Relaxed structures: GeSi2O6

Biaxial strain was applied to GeSi2O6 in the (010) plane. Positive strain is tensile. Indices refer to the conventional cell of the ordered crystal (C2). On the hexagonal axes of the simpler crystal in which Si and Ge aren't told apart, (010) is of the type {11-20}. The atoms and the rest of the lattice relaxed, so that the only stress is the imposed one.

GeSi2O6 (C2), +0.5% biaxial strain in the (010) plane, relaxed in PBE (GPAW) (doubtful):
{"group": "C2", "cell": {"a": 8.847, "b": 4.993, "c": 5.613, "beta": 90.73}, "sites": [["Ge", "2a", 0, 0.5308, 0], ["O", "4c", 0.067, 0.3274, 0.7656], ["O", "4c", 0.1435, 0.742, 0.1158], ["O", "4c", 0.2129, 0.9316, 0.5529], ["Si", "4c", 0.2321, 0.2336, 0.6633]]}

GeSi2O6 (C2), +1% biaxial strain in the (010) plane, relaxed in PBE (GPAW) (doubtful):
{"group": "C2", "cell": {"a": 8.891, "b": 4.984, "c": 5.641, "beta": 90.73}, "sites": [["Ge", "2a", 0, 0.5302, 0], ["O", "4c", 0.0691, 0.327, 0.7681], ["O", "4c", 0.1419, 0.7417, 0.1184], ["O", "4c", 0.2136, 0.9322, 0.5526], ["Si", "4c", 0.233, 0.234, 0.6637]]}

GeSi2O6 (C2), +1.5% biaxial strain in the (010) plane, relaxed in PBE (GPAW) (doubtful):
{"group": "C2", "cell": {"a": 8.935, "b": 4.977, "c": 5.669, "beta": 90.73}, "sites": [["Ge", "2a", 0, 0.5294, 0], ["O", "4c", 0.0712, 0.3265, 0.7705], ["O", "4c", 0.1403, 0.7412, 0.1209], ["O", "4c", 0.2141, 0.9331, 0.5518], ["Si", "4c", 0.2339, 0.2346, 0.664]]}

GeSi2O6 (C2), +1.5% biaxial strain in the (010) plane, relaxed in r2SCAN (VASP):
{"group": "C2", "cell": {"a": 8.784, "b": 4.871, "c": 5.58, "beta": 90.68}, "sites": [["Ge", "2a", 0, 0.5346, 0], ["O", "4c", 0.069, 0.3299, 0.7666], ["O", "4c", 0.1434, 0.7456, 0.1194], ["O", "4c", 0.2149, 0.9251, 0.5571], ["Si", "4c", 0.232, 0.2321, 0.6633]]}

GeSi2O6 (C2), +1.5% biaxial strain in the (010) plane, other dimensions held, relaxed in PBE (GPAW) (doubtful):
{"group": "C2", "cell": {"a": 8.935, "b": 5.002, "c": 5.669, "beta": 90.73}, "sites": [["Ge", "2a", 0, 0.528, 0], ["O", "4c", 0.0714, 0.3257, 0.771], ["O", "4c", 0.1401, 0.739, 0.1211], ["O", "4c", 0.214, 0.9362, 0.5495], ["Si", "4c", 0.2341, 0.2351, 0.6638]]}
